Relaxed structures: Zr3TiN2

In Zr3TiN2, one Zr atom in 12 (site 2 of 2) was replaced by Sc, Hf or Ta. All runs used one cell of 24 atoms, in which the atoms and the lattice relaxed.

Sc substituting for Zr (site 2 of 2) in Zr3TiN2 (Amm2), 1 in 12, relaxed in PBE:
24
Lattice="0 -0.0004 7.3349 0 -7.6758 0.0005 6.4808 -3.8377 -3.6672" pbc="T T T"
Zr 6.478 -7.676 -2.178
Ti 3.254 -3.84 -1.47
N 1.62 -3.849 -0.133
N 4.864 -3.829 -0.119
Zr 4.859 -9.249 0.012
Zr 1.62 -6.096 0.015
Zr 4.854 -6.089 0.014
Zr 1.62 -1.586 0.009
N 3.24 -7.683 0.08
N 0.001 -0.007 0.08
Zr 3.243 -3.839 1.49
Ti 3.229 -7.683 2.201
Ti 6.467 -7.678 2.198
Ti 0.011 -0.007 2.201
N 1.62 -7.659 3.546
N 4.857 -7.668 3.549
Zr 4.867 -9.927 3.682
Sc 1.62 -5.411 3.681
Zr 4.862 -5.411 3.68
Zr 1.62 -2.263 3.681
N 0.009 -3.845 3.751
N 3.232 -3.845 3.751
Zr 0.01 -7.676 5.149
Zr 3.23 -7.676 5.149

Hf substituting for Zr (site 2 of 2) in Zr3TiN2 (Amm2), 1 in 12, relaxed in PBE:
24
Lattice="0 -0.0009 7.3486 0 -7.6645 0.0009 6.479 -3.8318 -3.6738" pbc="T T T"
N 6.477 -3.832 -3.593
Ti 3.239 -3.839 -1.469
N 1.62 -3.83 -0.121
N 4.858 -3.836 -0.119
Zr 4.862 -9.245 0.014
Zr 1.62 -6.084 0.011
Zr 4.868 -6.089 0.013
Zr 1.62 -1.577 0.014
N 3.241 -7.665 0.082
Zr 0.001 -3.84 1.486
Zr 3.238 -3.84 1.486
Ti 0 -7.654 2.205
Ti 3.24 -7.654 2.205
N 4.861 -7.668 3.556
N 1.62 -7.644 3.556
Zr 4.85 -9.922 3.687
Hf 1.62 -5.407 3.687
Zr 4.857 -5.413 3.688
Zr 1.62 -2.245 3.683
N 0.018 -3.845 3.754
N 3.222 -3.845 3.754
Zr 0.001 -7.66 5.163
Zr 3.239 -7.66 5.163
Ti 0.001 -3.84 5.879

Ta substituting for Zr (site 2 of 2) in Zr3TiN2 (Amm2), 1 in 12, relaxed in PBE:
24
Lattice="0 -0.0049 7.3524 0 -7.6119 0.0051 6.4564 -3.8035 -3.6737" pbc="T T T"
N 6.448 -3.806 -3.592
Ti 3.211 -3.845 -1.475
N 1.614 -3.805 -0.112
N 4.84 -3.817 -0.118
Zr 4.853 -9.187 0.014
Zr 4.873 -6.056 0.018
Zr 1.614 -6.046 0.021
Zr 1.614 -1.563 0.013
N 3.236 -7.615 0.087
Zr 0.01 -3.837 1.494
Zr 3.218 -3.837 1.494
Ti 0.003 -7.573 2.209
Ti 3.225 -7.573 2.209
N 4.845 -7.626 3.561
N 1.614 -7.543 3.566
Zr 4.812 -9.864 3.697
Ta 1.614 -5.364 3.681
Zr 4.832 -5.383 3.687
Zr 1.614 -2.218 3.689
N 0.045 -3.841 3.759
N 3.183 -3.841 3.759
Zr 0.003 -7.575 5.172
Zr 3.225 -7.575 5.172
Ti 0.017 -3.85 5.877
